Relaxed structures: BiTaO4

In BiTaO4, every O atom was replaced by S or Se. Each began in the structure of BiTaO4, and the atoms and the lattice relaxed within its symmetry.

BiTaO4 (I41/a), relaxed in GAM (VASP):
{"group": "I4_1/a", "origin": 2, "cell": {"a": 5.394, "c": 11.685}, "sites": [["Bi", "4b", 0, 0.25, 0.625], ["O", "16f", 0.1608, 0.0039, 0.2099], ["Ta", "4a", 0, 0.25, 0.125]]}

BiTaO4 (I41/a), relaxed in r2SCAN+D3(BJ)-ATM (our DFT code):
{"group": "I4_1/a", "origin": 2, "cell": {"a": 5.313, "c": 11.274}, "sites": [["Bi", "4b", 0, 0.25, 0.625], ["O", "16f", 0.1732, 0.0078, 0.2141], ["Ta", "4a", 0, 0.25, 0.125]]}

BiTaO4 (I41/a), relaxed in HISS+SOC (our DFT code):
{"group": "I4_1/a", "origin": 2, "cell": {"a": 5.299, "c": 11.237}, "sites": [["Bi", "4b", 0, 0.25, 0.625], ["O", "16f", 0.1729, 0.0083, 0.2136], ["Ta", "4a", 0, 0.25, 0.125]]}

BiTaS4 (I41/a), unstable to distortion according to a learned potential, relaxed in PBEsol (our DFT code):
{"group": "I4_1/a", "origin": 2, "cell": {"a": 6.263, "c": 14.186}, "sites": [["Bi", "4b", 0, 0.25, 0.625], ["S", "16f", 0.159, 0.4832, 0.7904], ["Ta", "4a", 0, 0.25, 0.125]]}

BiTaS4 (I41/a), unstable to distortion according to a learned potential, relaxed in AM05 (VASP):
{"group": "I4_1/a", "origin": 2, "cell": {"a": 6.27, "c": 14.269}, "sites": [["Bi", "4b", 0, 0.25, 0.625], ["S", "16f", 0.1574, 0.4824, 0.7912], ["Ta", "4a", 0, 0.25, 0.125]]}

BiTaS4 (I41/a), unstable to distortion according to a learned potential, relaxed in GAM (VASP):
{"group": "I4_1/a", "origin": 2, "cell": {"a": 6.294, "c": 15.546}, "sites": [["Bi", "4b", 0, 0.25, 0.625], ["S", "16f", 0.1565, 0.4858, 0.798], ["Ta", "4a", 0, 0.25, 0.125]]}

BiTaS4 (I41/a), unstable to distortion according to a learned potential, relaxed in r2SCAN+D3(BJ)-ATM (our DFT code):
{"group": "I4_1/a", "origin": 2, "cell": {"a": 6.295, "c": 14.332}, "sites": [["Bi", "4b", 0, 0.25, 0.625], ["S", "16f", 0.1578, 0.4833, 0.7919], ["Ta", "4a", 0, 0.25, 0.125]]}

BiTaS4 (I41/a), unstable to distortion according to a learned potential, relaxed in HSE06 (VASP):
{"group": "I4_1/a", "origin": 2, "cell": {"a": 6.284, "c": 14.421}, "sites": [["Bi", "4b", 0, 0.25, 0.625], ["S", "16f", 0.1562, 0.4823, 0.7926], ["Ta", "4a", 0, 0.25, 0.125]]}

BiTaSe4 (I41/a), unstable to distortion according to a learned potential, relaxed in r2SCAN (our DFT code):
{"group": "I4_1/a", "origin": 2, "cell": {"a": 6.59, "c": 15.349}, "sites": [["Bi", "4b", 0, 0.25, 0.625], ["Se", "16f", 0.1555, 0.4789, 0.7935], ["Ta", "4a", 0, 0.25, 0.125]]}

BiTaSe4 (I41/a), unstable to distortion according to a learned potential, relaxed in PBEsol (our DFT code):
{"group": "I4_1/a", "origin": 2, "cell": {"a": 6.535, "c": 15.047}, "sites": [["Bi", "4b", 0, 0.25, 0.625], ["Se", "16f", 0.1554, 0.4776, 0.7913], ["Ta", "4a", 0, 0.25, 0.125]]}

BiTaSe4 (I41/a), unstable to distortion according to a learned potential, relaxed in AM05 (VASP):
{"group": "I4_1/a", "origin": 2, "cell": {"a": 6.544, "c": 15.15}, "sites": [["Bi", "4b", 0, 0.25, 0.625], ["Se", "16f", 0.1541, 0.4768, 0.7922], ["Ta", "4a", 0, 0.25, 0.125]]}

BiTaSe4 (I41/a), unstable to distortion according to a learned potential, relaxed in r2SCAN+D3(BJ)-ATM (our DFT code):
{"group": "I4_1/a", "origin": 2, "cell": {"a": 6.572, "c": 15.19}, "sites": [["Bi", "4b", 0, 0.25, 0.625], ["Se", "16f", 0.1563, 0.479, 0.7927], ["Ta", "4a", 0, 0.25, 0.125]]}

BiTaSe4 (I41/a), unstable to distortion according to a learned potential, relaxed in HISS+SOC (our DFT code):
{"group": "I4_1/a", "origin": 2, "cell": {"a": 6.526, "c": 15.481}, "sites": [["Bi", "4b", 0, 0.25, 0.625], ["Se", "16f", 0.1551, 0.4781, 0.7941], ["Ta", "4a", 0, 0.25, 0.125]]}

BiTaSe4 (I41/a), unstable to distortion according to a learned potential, relaxed in HSE06 (VASP):
{"group": "I4_1/a", "origin": 2, "cell": {"a": 6.556, "c": 15.315}, "sites": [["Bi", "4b", 0, 0.25, 0.625], ["Se", "16f", 0.1545, 0.4776, 0.7934], ["Ta", "4a", 0, 0.25, 0.125]]}
